Relaxed structures: Co2NiCuAl4

In Co2NiCuAl4, one Ni atom in 4 was replaced by Mn, Fe or Pd. All runs used one cell of 32 atoms, in which the atoms and the lattice relaxed.

Co2NiCuAl4 (P4mm), spin-polarized, relaxed in r2SCAN:
{"group": "P4mm", "cell": {"a": 2.865, "c": 11.521}, "sites": [["Al", "1a", 0, 0, 0.1228], ["Al", "1a", 0, 0, 0.3625], ["Al", "1a", 0, 0, 0.6332], ["Al", "1a", 0, 0, 0.8815], ["Co", "1b", 0.5, 0.5, 0.0008], ["Co", "1b", 0.5, 0.5, 0.2456], ["Cu", "1b", 0.5, 0.5, 0.4969], ["Ni", "1b", 0.5, 0.5, 0.7565]]}

Mn substituting for Ni in Co2NiCuAl4 (P4mm), 1 in 4, spin-polarized, relaxed in r2SCAN (doubtful):
{"group": "I4mm", "cell": {"a": 5.721, "c": 23.187}, "sites": [["Al", "8c", 0.2472, 0.2472, 0.0594], ["Al", "8c", 0.2492, 0.2492, 0.4384], ["Al", "8c", 0.2495, 0.2495, 0.8189], ["Al", "8c", 0.2499, 0.2499, 0.1833], ["Co", "2a", 0, 0, 0.3766], ["Co", "2a", 0, 0, 0.5008], ["Co", "2a", 0, 0, 0.8775], ["Co", "2a", 0, 0, 0.9983], ["Co", "4b", 0, 0.5, 0.3774], ["Co", "4b", 0, 0.5, 0.4992], ["Cu", "2a", 0, 0, 0.25], ["Cu", "2a", 0, 0, 0.7507], ["Cu", "4b", 0, 0.5, 0.2527], ["Mn", "2a", 0, 0, 0.1239], ["Ni", "2a", 0, 0, 0.6214], ["Ni", "4b", 0, 0.5, 0.1212]]}

Mn substituting for Ni in Co2NiCuAl4 (P4mm), 1 in 4, spin-polarized, relaxed in PBEsol:
{"group": "I4mm", "cell": {"a": 5.67, "c": 23.425}, "sites": [["Al", "8c", 0.2474, 0.2474, 0.0595], ["Al", "8c", 0.2492, 0.2492, 0.183], ["Al", "8c", 0.2495, 0.2495, 0.4388], ["Al", "8c", 0.2495, 0.2495, 0.3187], ["Co", "2a", 0, 0, 0.3782], ["Co", "2a", 0, 0, 0.5009], ["Co", "2a", 0, 0, 0.8777], ["Co", "2a", 0, 0, 0.9984], ["Co", "4b", 0, 0.5, 0.3776], ["Co", "4b", 0, 0.5, 0.4989], ["Cu", "2a", 0, 0, 0.2494], ["Cu", "2a", 0, 0, 0.7502], ["Cu", "4b", 0, 0.5, 0.2526], ["Mn", "2a", 0, 0, 0.123], ["Ni", "2a", 0, 0, 0.6215], ["Ni", "4b", 0, 0.5, 0.1212]]}

Fe substituting for Ni in Co2NiCuAl4 (P4mm), 1 in 4, spin-polarized, relaxed in r2SCAN (doubtful):
{"group": "I4mm", "cell": {"a": 5.734, "c": 23.077}, "sites": [["Al", "8c", 0.2481, 0.2481, 0.0597], ["Al", "8c", 0.2494, 0.2494, 0.4383], ["Al", "8c", 0.2496, 0.2496, 0.8186], ["Al", "8c", 0.25, 0.25, 0.6833], ["Co", "2a", 0, 0, 0.3765], ["Co", "2a", 0, 0, 0.5003], ["Co", "2a", 0, 0, 0.8773], ["Co", "2a", 0, 0, 0.9987], ["Co", "4b", 0, 0.5, 0.3773], ["Co", "4b", 0, 0.5, 0.4993], ["Cu", "2a", 0, 0, 0.2505], ["Cu", "2a", 0, 0, 0.751], ["Cu", "4b", 0, 0.5, 0.2521], ["Fe", "2a", 0, 0, 0.1236], ["Ni", "2a", 0, 0, 0.6216], ["Ni", "4b", 0, 0.5, 0.1215]]}

Fe substituting for Ni in Co2NiCuAl4 (P4mm), 1 in 4, spin-polarized, relaxed in PBEsol:
{"group": "I4mm", "cell": {"a": 5.665, "c": 23.391}, "sites": [["Al", "8c", 0.2481, 0.2481, 0.0598], ["Al", "8c", 0.2489, 0.2489, 0.1829], ["Al", "8c", 0.2495, 0.2495, 0.3185], ["Al", "8c", 0.2496, 0.2496, 0.4389], ["Co", "2a", 0, 0, 0.3781], ["Co", "2a", 0, 0, 0.5007], ["Co", "2a", 0, 0, 0.8778], ["Co", "2a", 0, 0, 0.9991], ["Co", "4b", 0, 0.5, 0.3776], ["Co", "4b", 0, 0.5, 0.4991], ["Cu", "2a", 0, 0, 0.2496], ["Cu", "2a", 0, 0, 0.7503], ["Cu", "4b", 0, 0.5, 0.252], ["Fe", "2a", 0, 0, 0.1224], ["Ni", "2a", 0, 0, 0.6218], ["Ni", "4b", 0, 0.5, 0.1214]]}

Pd substituting for Ni in Co2NiCuAl4 (P4mm), 1 in 4, spin-polarized, relaxed in r2SCAN:
{"group": "I4mm", "cell": {"a": 5.761, "c": 23.139}, "sites": [["Al", "8c", 0.2428, 0.2428, 0.6853], ["Al", "8c", 0.2456, 0.2456, 0.5574], ["Al", "8c", 0.249, 0.249, 0.3192], ["Al", "8c", 0.2492, 0.2492, 0.938], ["Co", "2a", 0, 0, 0.3772], ["Co", "2a", 0, 0, 0.4978], ["Co", "2a", 0, 0, 0.8766], ["Co", "2a", 0, 0, 0.9988], ["Co", "4b", 0, 0.5, 0.377], ["Co", "4b", 0, 0.5, 0.4988], ["Cu", "2a", 0, 0, 0.2513], ["Cu", "2a", 0, 0, 0.7549], ["Cu", "4b", 0, 0.5, 0.2525], ["Ni", "2a", 0, 0, 0.6208], ["Ni", "4b", 0, 0.5, 0.1217], ["Pd", "2a", 0, 0, 0.123]]}

Pd substituting for Ni in Co2NiCuAl4 (P4mm), 1 in 4, spin-polarized, relaxed in PBEsol:
{"group": "I4mm", "cell": {"a": 5.728, "c": 23.249}, "sites": [["Al", "8c", 0.2429, 0.2429, 0.6854], ["Al", "8c", 0.2456, 0.2456, 0.5579], ["Al", "8c", 0.2485, 0.2485, 0.3188], ["Al", "8c", 0.2491, 0.2491, 0.938], ["Co", "2a", 0, 0, 0.3776], ["Co", "2a", 0, 0, 0.4977], ["Co", "2a", 0, 0, 0.8766], ["Co", "2a", 0, 0, 0.9986], ["Co", "4b", 0, 0.5, 0.3771], ["Co", "4b", 0, 0.5, 0.4985], ["Cu", "2a", 0, 0, 0.2509], ["Cu", "2a", 0, 0, 0.755], ["Cu", "4b", 0, 0.5, 0.2524], ["Ni", "2a", 0, 0, 0.6209], ["Ni", "4b", 0, 0.5, 0.1216], ["Pd", "2a", 0, 0, 0.1229]]}
